Zr2SSe3 (P-3m1)

Zr2SSe3 was derived from Mo2SSe3 (P3m1; itself made from MoSe2 by substitution) by rearranging the S and Se atoms into a pattern of space group P-3m1, then replacing Mo by Zr.

The DFT code relaxed the cell in PBE+D3(BJ), with the DFT code's soft PAW datasets, plane waves to 420 eV, Gaussian smearing of 0.1 eV. A copy was also relaxed with r2SCAN+D3(BJ).

Computing times, on virtual CPUs of a shared Intel Xeon (Granite Rapids) server
Method | k-points | One run
PBE+D3(BJ) | 11×11×1 | 64 s on 1 CPU
r2SCAN+D3(BJ) | 11×11×1 | 42 s on 1 CPU
One run is the wall time to compute the 12-atom cell from scratch, at fixed geometry with those k-points, plus any analysis of its bands, orbitals and charges, which differs between methods.

The density of states is a broadened average over interpolated bands, and can be 20% or more from the value at the Fermi level itself. The orbitals' densities at the program's own Fermi level add up to more than the PBE+D3(BJ) density of states. Two such values in three are over 10% too low, and some by half. The formation energy's elemental references include the S8 molecule.

The crystal is trigonal (P-3m1). Its primitive cell in extended XYZ format, in Å:
12
Lattice="1.8171 -3.1473 0 -3.6342 0 0 0 0 -24.7188" pbc="T T T"
S 0 0 -7.684
S 0 -2.098 -17.035
Se 0 0 -19.875
Se 0 -2.098 -1.463
Se 0 -2.098 -13.815
Se 0 -2.098 -4.844
Se 0 0 -10.904
Se 0 0 -23.256
Zr 0 0 -3.153
Zr 0 0 -15.55
Zr 0 -2.098 -9.169
Zr 0 -2.098 -21.566

Property | Method and value
Band gap (eV) | PBE+D3(BJ) gives 0.00, r2SCAN+D3(BJ) gives 0.15
Formation energy (eV/atom) | PBE+D3(BJ) gives −1.271, r2SCAN+D3(BJ) gives −1.473
Volume per atom (Å³) | PBE+D3(BJ) gives 23.56, r2SCAN+D3(BJ) gives 24.85
Bulk modulus (GPa) | PBE+D3(BJ) gives 41
Density of states within 0.4 eV of E_F (states/eV per atom) | PBE+D3(BJ) gives 0.27

It has no band gap in PBE+D3(BJ), and the states at the Fermi level are mainly Zr d and Se p. The tight-binding model GFN1-xTB disagrees on the density of states within 0.4 eV of E_F, giving 0.61 states/eV per atom.

At 0 K, PBE+D3(BJ) finds no imaginary vibration at the zone centre.